Relaxed structures: CdSiN2

Films of CdSiN2 with (11-20) faces were cut to different thicknesses. Each has the bulk's composition, and bare surfaces. Indices refer to the conventional cell of the ordered crystal (R3m). The in-plane lattice was held at the bulk's, and all atoms relaxed.

The (11-20) surface of CdSiN2 (R3m), 4.7 Å film, relaxed in PBEsol (Quantum ESPRESSO):
12
Lattice="5.9847 -0.0086 0 -1.6291 5.1699 0 0 0 16.1332" pbc="T T F"
N 3.704 1.91 6.116
Cd 1.413 5.089 6.446
Si 5.064 2.596 6.73
N -0.623 4.28 6.686
N 0.089 1.704 8.067
Cd 2.366 2.399 8.067
N 2.815 4.492 8.067
Si -1.532 4.976 8.067
Si 5.064 2.596 9.403
N -0.623 4.28 9.447
Cd 1.413 5.089 9.687
N 3.704 1.91 10.018

The (11-20) surface of CdSiN2 (R3m), 6.3 Å film, relaxed in PBEsol (Quantum ESPRESSO):
16
Lattice="5.9847 -0.0086 0 -1.6291 5.1699 0 0 0 17.6999" pbc="T T F"
N 3.72 1.961 6.04
Cd 1.423 5.151 6.423
Si 5.043 2.564 6.811
N -0.555 4.238 6.853
Cd 2.318 2.411 7.898
N 0.079 1.707 8.028
N 2.792 4.516 8.029
Si 4.406 4.995 8.025
N 3.607 1.931 9.671
Si 5.221 2.41 9.675
N -0.735 4.292 9.672
Cd 1.504 4.996 9.802
N 0.26 1.653 10.847
Si 4.228 5.149 10.889
Cd 2.237 2.566 11.276
N 2.905 4.546 11.66

The (11-20) surface of CdSiN2 (R3m), 7.8 Å film, relaxed in PBEsol (Quantum ESPRESSO):
20
Lattice="5.9847 -0.0086 0 -1.6291 5.1699 0 0 0 19.2665" pbc="T T F"
N 3.785 1.965 5.998
Cd 3.043 0.007 6.342
Si 5.061 2.586 6.824
N -0.533 4.254 6.873
Cd 2.33 2.414 7.863
N 2.785 4.514 7.903
N 0.069 1.714 8.124
Si 4.397 4.976 8.065
N 3.586 1.932 9.633
Si 5.182 2.428 9.633
N -0.809 4.349 9.633
Cd 1.489 4.948 9.633
N 0.069 1.714 11.142
Si 4.397 4.976 11.201
Cd 2.33 2.414 11.404
N 2.785 4.514 11.364
Si 5.061 2.586 12.443
N -0.533 4.254 12.393
Cd 3.043 0.007 12.924
N 3.785 1.965 13.269

The (11-20) surface of CdSiN2 (R3m), 9.4 Å film, relaxed in PBEsol (Quantum ESPRESSO):
24
Lattice="5.9847 -0.0086 0 -1.6291 5.1699 0 0 0 20.8331" pbc="T T F"
N 3.821 1.977 5.968
Cd 3.07 0.025 6.337
Si 5.068 2.579 6.858
N -0.497 4.244 6.941
Cd 2.295 2.437 7.769
N 2.804 4.519 7.903
N 0.083 1.707 8.14
Si 4.408 4.983 8.091
N 3.567 1.948 9.503
Cd 1.482 4.973 9.603
Si 5.159 2.415 9.659
N -0.792 4.337 9.714
N 0.022 1.752 11.119
Cd 2.297 2.388 11.231
Si 4.344 5 11.174
N 2.753 4.533 11.33
Si 5.223 2.398 12.742
N -0.731 4.292 12.693
N 3.619 1.934 12.931
Cd 1.481 5.022 13.064
N 0.317 1.659 13.892
Si 5.882 -0.006 13.976
Cd 2.256 2.61 14.496
N 3.007 4.562 14.865
